Relaxed structures: ReB2

In ReB2, every Re atom was replaced by Mo, Ru or W. Each began in the structure of ReB2, and the atoms and the lattice relaxed within its symmetry.

RuB2 (P63/mmc), relaxed in PBEsol (VASP):
{"group": "P6_3/mmc", "cell": {"a": 2.896, "c": 7.235}, "sites": [["B", "4f", "1/3", "2/3", 0.553], ["Ru", "2c", "1/3", "2/3", 0.25]]}

WB2 (P63/mmc), relaxed in PBEsol (VASP):
{"group": "P6_3/mmc", "cell": {"a": 2.913, "c": 7.714}, "sites": [["B", "4f", "1/3", "2/3", 0.5411], ["W", "2c", "1/3", "2/3", 0.25]]}
